Relaxed structures: CaLa3Pt8

One point defect at a time was put into CaLa3Pt8: Pt vacancy (site 2 of 4); La-on-Pt antisite (site 4 of 4). The perfect cell has 48 atoms. Its lattice was held, and the atoms relaxed.

CaLa3Pt8 (R3m), relaxed in r2SCAN:
{"group": "R3m", "cell": {"a": 5.5, "c": 26.98}, "sites": [["Ca", "3a", 0, 0, 0], ["La", "3a", 0, 0, 0.3711], ["La", "3a", 0, 0, 0.4976], ["La", "3a", 0, 0, 0.8766], ["Pt", "3a", 0, 0, 0.1862], ["Pt", "3a", 0, 0, 0.6858], ["Pt", "9b", 0.1669, 0.3339, 0.7691], ["Pt", "9b", 0.1671, 0.3342, 0.27]]}

CaLa3Pt8 (R3m), relaxed in PBEsol:
{"group": "R3m", "cell": {"a": 5.454, "c": 26.733}, "sites": [["Ca", "3a", 0, 0, 0.0003], ["La", "3a", 0, 0, 0.124], ["La", "3a", 0, 0, 0.5021], ["La", "3a", 0, 0, 0.6285], ["Pt", "3a", 0, 0, 0.3141], ["Pt", "3a", 0, 0, 0.8138], ["Pt", "9b", 0.0005, 0.5002, 0.5641], ["Pt", "9b", 0.0007, 0.5003, 0.0635]]}

CaLa3Pt8 (R3m), relaxed in r2SCAN+D3(BJ)-ATM+SOC:
{"group": "R3m", "cell": {"a": 5.479, "c": 26.874}, "sites": [["Ca", "3a", 0, 0, 0.0001], ["La", "3a", 0, 0, 0.1236], ["La", "3a", 0, 0, 0.5022], ["La", "3a", 0, 0, 0.6287], ["Pt", "3a", 0, 0, 0.3142], ["Pt", "3a", 0, 0, 0.8138], ["Pt", "9b", 0.0006, 0.5003, 0.5643], ["Pt", "9b", 0.0007, 0.5004, 0.0633]]}

A neutral Pt vacancy (site 2 of 4) in CaLa3Pt8 (R3m), 48-atom cell, relaxed in r2SCAN:
{"group": "R3m", "cell": {"a": 11.0, "c": 26.98}, "sites": [["Ca", "3a", 0, 0, 0.9984], ["Ca", "9b", 0.1667, 0.3335, 0.3334], ["La", "3a", 0, 0, 0.3726], ["La", "3a", 0, 0, 0.4989], ["La", "3a", 0, 0, 0.8752], ["La", "9b", 0.0008, 0.5004, 0.3712], ["La", "9b", 0.0027, 0.5013, 0.877], ["La", "9b", 0.1693, 0.3385, 0.8307], ["Pt", "3a", 0, 0, 0.6859], ["Pt", "9b", 0.0819, 0.1639, 0.1035], ["Pt", "9b", 0.0832, 0.1664, 0.6032], ["Pt", "9b", 0.1644, 0.0822, 0.2688], ["Pt", "9b", 0.1668, 0.3335, 0.5196], ["Pt", "9b", 0.1669, 0.3338, 0.0191], ["Pt", "9b", 0.167, 0.0835, 0.7692], ["Pt", "18c", 0.0011, 0.2512, 0.9364], ["Pt", "18c", 0.0829, 0.4159, 0.1027]]}

A neutral Pt vacancy (site 2 of 4) in CaLa3Pt8 (R3m), 48-atom cell, relaxed in PBEsol:
{"group": "R3m", "cell": {"a": 10.907, "c": 26.733}, "sites": [["Ca", "3a", 0, 0, 0.4983], ["Ca", "9b", 0.1667, 0.3334, 0.8331], ["La", "3a", 0, 0, 0.3749], ["La", "3a", 0, 0, 0.873], ["La", "3a", 0, 0, 0.999], ["La", "9b", 0.0009, 0.5004, 0.8715], ["La", "9b", 0.0026, 0.5013, 0.3765], ["La", "9b", 0.1689, 0.3379, 0.3309], ["Pt", "3a", 0, 0, 0.1859], ["Pt", "9b", 0.0819, 0.1638, 0.6034], ["Pt", "9b", 0.0832, 0.1664, 0.1031], ["Pt", "9b", 0.1643, 0.0821, 0.769], ["Pt", "9b", 0.1667, 0.3335, 0.0196], ["Pt", "9b", 0.1668, 0.3336, 0.5192], ["Pt", "9b", 0.167, 0.0835, 0.2693], ["Pt", "18c", 0.001, 0.2512, 0.4362], ["Pt", "18c", 0.0828, 0.4158, 0.6028]]}

A neutral Pt vacancy (site 2 of 4) in CaLa3Pt8 (R3m), 48-atom cell, relaxed in r2SCAN+D3(BJ)-ATM+SOC:
{"group": "R3m", "cell": {"a": 10.959, "c": 26.874}, "sites": [["Ca", "3a", 0, 0, 0.0017], ["Ca", "9b", 0.0003, 0.5001, 0.0001], ["La", "3a", 0, 0, 0.1249], ["La", "3a", 0, 0, 0.5011], ["La", "3a", 0, 0, 0.6273], ["La", "9b", 0.0055, 0.5027, 0.5025], ["La", "9b", 0.1672, 0.3343, 0.962], ["La", "9b", 0.1682, 0.3363, 0.4565], ["Pt", "3a", 0, 0, 0.3141], ["Pt", "9b", 0.0002, 0.5001, 0.8137], ["Pt", "9b", 0.0004, 0.5002, 0.3142], ["Pt", "9b", 0.0822, 0.1643, 0.7308], ["Pt", "9b", 0.0835, 0.167, 0.2308], ["Pt", "9b", 0.1637, 0.0819, 0.8969], ["Pt", "9b", 0.1664, 0.0832, 0.3967], ["Pt", "18c", 0.0002, 0.2508, 0.564], ["Pt", "18c", 0.0831, 0.4155, 0.7302]]}

A neutral La-on-Pt antisite (site 4 of 4) in CaLa3Pt8 (R3m), 48-atom cell, relaxed in r2SCAN:
48
Lattice="-5.5001 3.1755 -8.9934 11.0002 0 0 5.5001 -9.5264 0" pbc="T T T"
Ca 0.104 3.116 -8.957
Pt 2.74 -4.757 -8.479
Pt 8.266 -4.764 -8.472
Pt 0.008 -0.013 -8.472
Pt 5.511 -0.007 -8.544
La 5.421 -3.306 -8.046
La 0.009 -3.181 -7.964
La 2.782 1.569 -7.967
La -2.676 1.722 -8.046
La 6.867 -0.789 -6.256
Pt 4.134 -5.562 -6.238
Pt 6.884 -5.578 -6.232
Pt 9.63 -5.553 -6.223
Pt 1.373 -5.548 -6.221
Pt 2.741 -3.178 -6.221
Pt 8.219 -3.225 -6.237
Pt 1.374 -0.8 -6.223
Pt 4.087 -0.841 -6.211
Pt -1.348 -0.743 -6.237
Pt 0.023 1.59 -6.232
Pt 5.522 1.645 -6.211
La -0.045 -3.15 -4.585
La 2.745 1.591 -4.575
La 2.843 -7.797 -4.448
La 5.423 -3.327 -4.448
Pt 5.508 -6.356 -3.964
Pt 10.996 -6.353 -3.969
Pt 2.75 -1.583 -3.969
Pt 8.202 -1.56 -3.91
La 2.641 -4.7 -3.375
La 8.267 -4.771 -3.331
La 0.015 -0.011 -3.331
La 5.436 0.037 -3.196
Pt 12.378 -7.15 -1.702
Pt 4.123 -7.141 -1.704
Pt 6.874 -7.144 -1.711
Pt 9.612 -7.144 -1.713
Pt 5.496 -4.763 -1.704
Pt 10.996 -4.757 -1.73
Pt 1.368 -2.381 -1.73
Pt 4.131 -2.381 -1.702
Pt 6.879 -2.393 -1.69
Pt 9.634 -2.387 -1.737
Pt 2.743 0.011 -1.713
Pt 8.262 0.002 -1.69
Ca 2.824 -4.806 -0.17
Ca 16.491 -9.518 -0.007
Ca 8.238 -4.759 -0.007

A neutral La-on-Pt antisite (site 4 of 4) in CaLa3Pt8 (R3m), 48-atom cell, relaxed in PBEsol:
48
Lattice="-5.4538 3.1487 -8.9109 10.9073 0.0001 0.0001 5.4536 -9.4461 0.0001" pbc="T T T"
Ca 0.088 3.098 -8.89
Pt 5.454 0 -8.457
Pt 2.718 -4.718 -8.399
Pt 8.191 -4.722 -8.392
Pt 0.004 -0.01 -8.392
La 5.377 -3.273 -7.961
La -2.657 1.703 -7.962
La 0.01 -3.154 -7.879
La 2.745 1.564 -7.887
Pt 1.363 -5.505 -6.162
Pt 4.098 -5.514 -6.176
Pt 6.823 -5.525 -6.171
Pt 9.548 -5.509 -6.164
Pt 2.722 -3.151 -6.162
Pt 8.164 -3.194 -6.17
Pt 1.365 -0.791 -6.164
Pt 4.054 -0.823 -6.156
La 6.814 -0.785 -6.201
Pt -1.332 -0.75 -6.171
Pt 0.016 1.577 -6.171
Pt 5.466 1.623 -6.156
La -0.026 -3.134 -4.528
La 2.718 1.579 -4.524
La 2.813 -7.739 -4.406
La 5.382 -3.289 -4.406
Pt 5.461 -6.302 -3.927
Pt 10.906 -6.301 -3.932
Pt 2.73 -1.571 -3.932
Pt 8.145 -1.554 -3.882
La 2.638 -4.672 -3.35
La 8.196 -4.73 -3.313
La 0.013 -0.01 -3.314
La 5.39 0.037 -3.187
Pt 4.09 -7.083 -1.689
Pt 6.817 -7.084 -1.698
Pt 9.532 -7.084 -1.7
Pt 12.273 -7.087 -1.689
Pt 5.452 -4.724 -1.689
Pt 10.904 -4.717 -1.713
Pt 1.356 -2.361 -1.713
Pt 4.094 -2.362 -1.689
Pt 6.817 -2.369 -1.683
Pt 9.549 -2.365 -1.719
Pt 2.72 0.01 -1.7
Pt 8.187 0.004 -1.683
Ca 2.797 -4.763 -0.167
Ca 16.349 -9.439 -0.014
Ca 8.169 -4.716 -0.014

A neutral La-on-Pt antisite (site 4 of 4) in CaLa3Pt8 (R3m), 48-atom cell, relaxed in r2SCAN+D3(BJ)-ATM+SOC:
48
Lattice="-5.4794 3.1635 -8.9579 10.9588 0 0 5.4794 -9.4906 0" pbc="T T T"
Ca 0.094 3.109 -8.929
Pt 5.489 -0.005 -8.509
Pt 2.729 -4.739 -8.446
Pt 8.232 -4.746 -8.439
Pt 0.007 -0.011 -8.439
La 5.401 -3.286 -8.009
La -2.673 1.711 -8.009
La 0.01 -3.169 -7.926
La 2.768 1.565 -7.931
Pt 6.856 -5.555 -6.209
Pt 1.368 -5.528 -6.199
Pt 4.118 -5.541 -6.213
Pt 9.593 -5.533 -6.2
Pt 2.731 -3.166 -6.199
Pt 8.193 -3.214 -6.214
Pt 1.369 -0.796 -6.2
Pt 4.069 -0.835 -6.188
La 6.843 -0.787 -6.229
Pt -1.339 -0.743 -6.214
Pt 0.02 1.585 -6.209
Pt 5.498 1.639 -6.188
La -0.04 -3.14 -4.559
La 2.732 1.586 -4.552
La 2.831 -7.777 -4.432
La 5.411 -3.308 -4.432
Pt 10.957 -6.328 -3.954
Pt 2.74 -1.58 -3.954
Pt 5.487 -6.331 -3.948
Pt 8.18 -1.559 -3.893
La 2.644 -4.69 -3.364
La 8.237 -4.753 -3.322
La 0.016 -0.011 -3.322
La 5.416 0.037 -3.194
Pt 4.109 -7.115 -1.696
Pt 6.848 -7.117 -1.703
Pt 9.576 -7.117 -1.706
Pt 12.332 -7.122 -1.696
Pt 5.477 -4.746 -1.696
Pt 10.955 -4.74 -1.72
Pt 1.363 -2.372 -1.72
Pt 4.115 -2.373 -1.696
Pt 6.852 -2.383 -1.684
Pt 9.596 -2.377 -1.724
Pt 2.733 0.011 -1.706
Pt 8.23 0.003 -1.684
Ca 2.812 -4.787 -0.165
Ca 16.426 -9.482 -0.011
Ca 8.205 -4.739 -0.011
